SnGeSc4Se8 (R3m)

SnGeSc4Se8 was derived from SnGeIn4Se8 (R3m) by replacing In by Sc.

PBEsol: plane-wave DFT (VASP), gave the structure
HSE06: hybrid DFT (VASP), at the PBEsol geometry
MACE-MPA-0: machine-learned potential, relaxed for itself

Computing times, on virtual CPUs of a shared Intel Xeon server
Method | k-points | One run
PBEsol (VASP) | 5×5×5 | 5.8 min on 2 CPUs
HSE06 (VASP) | 3×3×3 | 17 min on 16 CPUs
MACE-MPA-0 | n/a | under 1 s on 1 CPU
One run is the wall time to compute the 14-atom cell from scratch, at fixed geometry with those k-points, plus any analysis of its bands, orbitals and charges, which differs between methods.

Optical values are for the mean permittivity over polarisations, from direct transitions, broadened by 0.1 eV or more, and lack excitons, local fields and phonons. They have a k-mesh of their own (8×8×8), which can leave them a few per cent off. For HSE06 they come from the transitions of PBEsol, all moved by the difference between the direct gaps, which can jump by a few tenths of an eV where that gap changes its k-point or its bands. The onset of absorption is not the band gap. In tests on known crystals, it was typically 23% too low in PBEsol and 8% too low in r2SCAN, but 9% too high with the hybrid HSE06. In tests on known crystals, the index and extinction at 193 nm were typically 0.1 off, and at times 0.6. A method whose gap is too narrow can find absorption in a crystal that is really transparent at that wavelength.

data_SnGeSc4Se8
_symmetry_space_group_name_H-M 'R3m'
_symmetry_Int_Tables_number 160
_cell_length_a 7.804
_cell_length_b 7.804
_cell_length_c 20.578
_cell_angle_alpha 90
_cell_angle_beta 90
_cell_angle_gamma 120
loop_
_atom_site_label
_atom_site_fract_x
_atom_site_fract_y
_atom_site_fract_z
Ge1 0 0 0.2469
Se1 0 0 0.3859
Se2 0 0 0.8631
Se3 0.341 0.1705 0.0452
Se4 0.1716 0.3432 0.1937
Sc1 0 0 0.9921
Sc2 0.004 0.502 0.121
Sn1 0 0 0.6185

Sn has 6 Se at 2.88 to 2.92 Å; Ge has 4 Se at 2.56 to 2.86 Å.

At 0 K, MACE-MPA-0 finds no imaginary vibration at the zone centre.

Band gap (eV): PBEsol gives 0.66, HSE06 gives 1.28
Formation energy (eV/atom): PBEsol gives −1.212, MACE-MPA-0 gives −1.224
Volume per atom (Å³): PBEsol gives 25.84, MACE-MPA-0 gives 27.03
Onset of strong absorption (10 per μm), in eV: PBEsol gives 1.10, HSE06 gives 1.50
Reflectance at 589 nm (%): PBEsol gives 38.2, HSE06 gives 37.2
Refractive index at 589 nm: PBEsol gives 3.58, HSE06 gives 3.85
Extinction coefficient at 193 nm: PBEsol gives 1.82, HSE06 gives 2.22
Harmonic-mean electron mass (m_e): PBEsol gives 0.809

In PBEsol the gap is indirect; the valence edge is mainly Se p and Sc d; the conduction edge is mainly Sc d.